Crystal record: Pb2Cd3ZnSe6 (P4/mmm)

Pb2Cd3ZnSe6 was modelled from Pb2Sn3ZnTe6 (P4/mmm; itself made from PbSnTe2 by substitution) by replacing Sn by Cd, then replacing Te by Se.

Method
r2SCAN: meta-GGA DFT (our DFT code), gave the structure
PBEsol: plane-wave DFT (our DFT code), relaxed for itself
MACE-MPA-0: machine-learned potential, relaxed for itself

Computing times, on virtual CPUs of a shared Intel Xeon (Granite Rapids) server
Method | k-points | One run
r2SCAN (our DFT code) | 8×8×2 | 3.3 min on 2 CPUs
r2SCAN (VASP) | 8×8×2 | not given
PBEsol (our DFT code) | 8×8×2 | 2.2 min on 1 CPU
r2SCAN+SOC (our DFT code) | 8×8×2 | 7.9 min on 4 CPUs
MACE-MPA-0 | n/a | under 1 s on 1 CPU
One run is the wall time to compute the 12-atom cell from scratch, at fixed geometry with those k-points, plus any analysis of its bands, orbitals and charges, which differs between methods.

A machine-learned potential finds that this structure, once disturbed, distorts and gains at least 78 meV per atom. The density of states is a broadened average over interpolated bands, and can be 20% or more from the value at the Fermi level itself.

Structure
{"space_group": "P4/mmm (No. 123)", "abc_angstrom": [4.166, 4.166, 17.045], "angles": [90, 90, 90], "sites": [["Zn", "1a", 0, 0, 0], ["Cd", "2h", 0.5, 0.5, 0.1574], ["Cd", "1d", 0.5, 0.5, 0.5], ["Se", "2g", 0, 0, 0.1482], ["Se", "1c", 0.5, 0.5, 0], ["Se", "1b", 0, 0, 0.5], ["Se", "2h", 0.5, 0.5, 0.3286], ["Pb", "2g", 0, 0, 0.3253]]}

Properties
Formation energy (eV/atom): r2SCAN gives −0.587, PBEsol gives −0.434, MACE-MPA-0 gives −0.459
Volume per atom (Å³): r2SCAN gives 24.65, PBEsol gives 23.82, MACE-MPA-0 gives 25.42
Density of states within 0.4 eV of E_F (states/eV per atom): r2SCAN gives 0.11, PBEsol gives 0.19

It has no band gap in r2SCAN.

Stability
At 0 K, MACE-MPA-0 finds it unstable, with imaginary vibration at the zone centre (down to 109i cm⁻¹).